Trigonal IrNi3Si4 from first principles

This crystal was modelled from CoNi3Si4 (R3; itself made from NiSi by substitution) by replacing Co by Ir.

Structure relaxed by PBEsol in a DFT program. Relaxed separately: the machine-learned potential PET-OMat-S and r2SCAN+rVV10.

Computing times, on virtual CPUs of a shared Intel Xeon (Granite Rapids) server
Method | k-points | One run
PBEsol | 8×8×8 | 2.1 min on 2 CPUs
r2SCAN+rVV10 | 8×8×8 | 3.2 min on 4 CPUs
PET-OMat-S | n/a | under 1 s on 1 CPU
One run is the wall time to compute the 8-atom cell from scratch, at fixed geometry with those k-points, plus any analysis of its bands, orbitals and charges, which differs between methods.

The density of states is a broadened average over interpolated bands, and can be 20% or more from the value at the Fermi level itself. The properties listed below are for a state with no moment on Ni.

data_IrNi3Si4
_symmetry_space_group_name_H-M 'R3'
_symmetry_Int_Tables_number 146
_cell_length_a 6.425
_cell_length_b 6.425
_cell_length_c 7.853
_cell_angle_alpha 90
_cell_angle_beta 90
_cell_angle_gamma 120
loop_
_atom_site_label
_atom_site_fract_x
_atom_site_fract_y
_atom_site_fract_z
Si1 0.0292 0.2647 0.1089
Si2 0 0 0.6645
Ir1 0 0 0.352
Ni1 0.6288 0.0672 0.219

At 0 K, PET-OMat-S finds no imaginary vibration in a supercell of 64 atoms.

Method | Formation energy (eV/atom) | Volume per atom (Å³) | Bulk modulus (GPa) | Density of states at E_F (states/eV per atom)
PBEsol | −0.550 | 11.70 | n/a | 0.27
PET-OMat-S | −0.446 | 12.01 | 197 | n/a
r2SCAN+rVV10 | −0.451 | 11.63 | n/a | 0.24

It has no band gap in PBEsol. The tight-binding model GFN1-xTB has no result, as it relaxes the crystal to another structure.